NbMoTaVS8 (Pmmm)

This crystal was derived from NbWV2O8 (Pmmm; itself made from VO2 by substitution) by replacing W by Mo, then replacing O by S, then replacing 50% of the V by Ta in an ordered pattern.

Structure relaxed by PBE in the program VASP. Relaxed separately: the machine-learned potential SevenNet-l3i5.

Computing times, on virtual CPUs of a shared server
Method | k-points | One run
PBE (VASP) | 11×4×4 | 3.6 min on 12 CPUs
SevenNet-l3i5 | n/a | under 1 s on 1 CPU
One run is the wall time to compute the 12-atom cell from scratch, at fixed geometry with those k-points, plus any analysis of its bands, orbitals and charges, which differs between methods.

A machine-learned potential finds that this structure, once disturbed, distorts and gains at least 7 meV per atom. The density of states is a broadened average over interpolated bands, and can be 20% or more from the value at the Fermi level itself. The formation energy's elemental references include the S8 molecule. The spins were started parallel, and another order may lie lower.

The crystal is orthorhombic (Pmmm). Its primitive cell in JSON:
{"lattice_angstrom": [[-3.3056, 0.0, 0.0], [0.0, -8.3962, 0.0], [0.0, 0.0, 8.3731]], "species": ["S", "S", "S", "S", "S", "S", "S", "S", "Ta", "V", "Nb", "Mo"], "fractional": [[0.0, 0.0, 0.699], [0.0, 0.0, 0.301], [0.5, 0.2884, 0.5], [0.5, 0.7116, 0.5], [0.0, 0.5, 0.2045], [0.0, 0.5, 0.7955], [0.5, 0.7904, 0.0], [0.5, 0.2096, 0.0], [0.0, 0.0, 0.0], [0.5, 0.0, 0.5], [0.0, 0.5, 0.5], [0.5, 0.5, 0.0]]}

Formation energy (eV/atom): PBE gives −0.735, SevenNet-l3i5 gives −0.704
Spin moment per atom (μB): PBE gives 0.11
Volume per atom (Å³): PBE gives 19.37, SevenNet-l3i5 gives 19.40
Density of states within 0.4 eV of E_F (states/eV per atom): PBE gives 0.64

It has no band gap in PBE, and the states at the Fermi level are mainly V d, Mo d and S p. Local-orbital PBE in the program CP2K has no result, as it didn't converge within the allowed steps.

At 0 K, SevenNet-l3i5 finds it unstable, with imaginary vibration at the zone centre (down to 82i cm⁻¹).